Relaxed structures: In2Al3AsSb4

Films of In2Al3AsSb4 with (11-20) faces were cut to different thicknesses. Each has the bulk's composition, and bare surfaces. Indices refer to the conventional cell of the ordered crystal (R3m). The in-plane lattice was held at the bulk's, and all atoms relaxed.

The (11-20) surface of In2Al3AsSb4 (R3m), 4.4 Å film, relaxed in PBE (VASP):
20
Lattice="18.4071 0 0 -1.0758 7.632 0 0 0 15.225" pbc="T T F"
Sb 1.907 4.429 6.027
Sb 9.437 2.698 6.05
Sb 17.2 1.352 6.244
Sb 12.939 5.941 6.218
As 5.323 7.474 6.574
Al 7.15 2.081 7.324
Al -0.364 3.697 7.271
In 10.415 5.079 7.283
Al 14.871 0.596 7.356
In 2.906 6.72 7.399
In 3.444 2.904 7.826
In 10.953 1.263 7.942
Al 14.333 4.412 7.869
Al 6.613 5.897 7.901
Al -0.901 7.513 7.954
As 5.861 3.658 8.651
Sb 13.477 2.125 9.007
Sb 16.663 5.168 8.981
Sb 2.445 0.613 9.198
Sb 8.899 6.514 9.175

The (11-20) surface of In2Al3AsSb4 (R3m), 6.7 Å film, relaxed in PBE (VASP):
30
Lattice="18.4071 0 0 -1.0758 7.632 0 0 0 17.4499" pbc="T T F"
Sb 9.511 2.533 6.085
Sb 2.191 4.083 6.088
Sb 17.343 1.16 6.272
Sb 13.187 5.729 6.26
As 5.524 7.347 6.526
In 10.433 5.126 6.804
In 2.962 6.704 6.862
Al 14.833 0.603 7.028
Al -0.307 3.643 6.976
Al 7.075 2.09 7.126
Al 18.148 0.26 8.725
Sb 2.445 0.526 8.725
In 10.487 1.761 8.725
Sb 13.397 2.143 8.725
In 3.167 3.291 8.725
As 5.898 3.654 8.725
Al 13.973 4.841 8.725
Sb 16.704 5.163 8.725
Al 6.21 6.318 8.725
Sb 8.91 6.58 8.725
Al 7.075 2.09 10.324
Al 14.833 0.603 10.422
Al -0.307 3.643 10.474
In 10.433 5.126 10.646
In 2.962 6.704 10.588
As 5.524 7.347 10.924
Sb 17.343 1.16 11.177
Sb 13.187 5.729 11.19
Sb 9.511 2.533 11.365
Sb 2.191 4.083 11.361

The (11-20) surface of In2Al3AsSb4 (R3m), 8.9 Å film, relaxed in PBE (VASP):
40
Lattice="18.4071 0 0 -1.0758 7.632 0 0 0 19.6749" pbc="T T F"
Sb 9.479 2.549 5.974
Sb 2.134 4.154 5.951
Sb 13.133 5.726 6.231
Sb 17.41 1.136 6.258
As 5.543 7.336 6.66
In 10.423 5.052 6.936
Al -0.271 3.606 7.047
In 2.994 6.645 7.017
Al 14.941 0.525 7.118
Al 7.167 2.06 7.277
In 10.679 1.63 8.426
In 3.244 3.211 8.442
Al 18.274 0.15 8.628
Al 14.006 4.738 8.593
Sb 13.521 2.054 8.788
As 5.92 3.598 8.795
Sb 16.709 5.097 8.776
Al 6.26 6.218 8.769
Sb 2.537 0.493 8.853
Sb 8.952 6.527 8.854
Sb 9.49 2.711 10.821
Sb 1.999 4.309 10.822
Sb 17.247 1.281 10.898
Al 6.798 2.402 10.906
Sb 12.983 5.87 10.887
As 5.382 7.414 10.88
Al 17.736 3.966 11.047
Al 14.544 0.922 11.081
In 10.142 5.446 11.249
In 2.706 7.027 11.232
Al 6.629 5.876 12.397
Al 14.403 4.341 12.557
Al -0.809 7.422 12.628
In 10.961 1.236 12.738
In 3.532 2.829 12.658
As 6.081 3.52 13.015
Sb 13.671 1.91 13.444
Sb 16.872 4.952 13.417
Sb 2.672 0.338 13.724
Sb 8.941 6.365 13.701
